Relaxed structures: AuGaTe3

Films of AuGaTe3 were cut with (001), (010) or (110) faces. Each has the bulk's composition, and bare surfaces. Indices refer to the conventional cell of the ordered crystal (P-1). The in-plane lattice was held at the bulk's, and all atoms relaxed.

The (001) surface of AuGaTe3 (P-1), 12.5 Å film, relaxed in PBEsol:
20
Lattice="6.9674 0.0002 0 -0.5053 6.6039 0 0 0 23.4006" pbc="T T F"
Te 5.526 3.843 6.158
Te 0.02 0.935 6.694
Ga 4.528 5.963 7.135
Au 0.619 5.15 7.315
Te 1.897 2.995 8.301
Te 2.548 6.381 8.771
Au 3.898 4.246 9.713
Ga 0.25 3.081 10.371
Te 4.905 1.923 10.527
Te 6.144 5.537 10.632
Te 1.139 2.31 12.768
Te 2.378 5.924 12.873
Ga 0.067 4.766 13.029
Au 3.386 3.601 13.688
Te 4.736 1.466 14.63
Te 5.387 4.852 15.1
Au 6.665 2.697 16.085
Ga 2.756 1.884 16.265
Te 0.801 0.308 16.706
Te 1.758 4.004 17.243

The (110) surface of AuGaTe3 (P-1), 13.3 Å film, relaxed in PBEsol:
30
Lattice="7.0804 0 0 -0.8567 9.1999 0 0 0 25.8291" pbc="T T F"
Te 3.245 8.835 6.516
Te 0.201 1.56 7.596
Te 4.6 5.897 7.634
Ga 2.74 1.103 7.992
Au 6.377 3.935 8.442
Au 2.58 5.231 9.28
Te 4.026 2.974 9.529
Ga 5.666 7.321 9.497
Te 1.276 7.639 9.494
Te 6.093 0.594 10.181
Te 0.734 4.226 10.884
Te 2.636 1.521 11.92
Te 4.827 6.437 11.921
Ga 0.39 6.639 11.857
Au 3.538 8.737 12.166
Au 0.597 0.627 13.663
Te 6.388 2.927 13.908
Te 1.498 7.842 13.909
Ga 3.744 2.725 13.973
Te 3.401 5.138 14.945
Te 5.122 8.77 15.648
Te 2.859 1.725 16.335
Ga 5.549 2.042 16.332
Te 0.109 6.39 16.3
Au 1.555 4.133 16.549
Au 4.838 5.428 17.388
Ga 1.395 8.261 17.838
Te 6.615 3.467 18.195
Te 3.934 7.804 18.233
Te 0.89 0.528 19.314
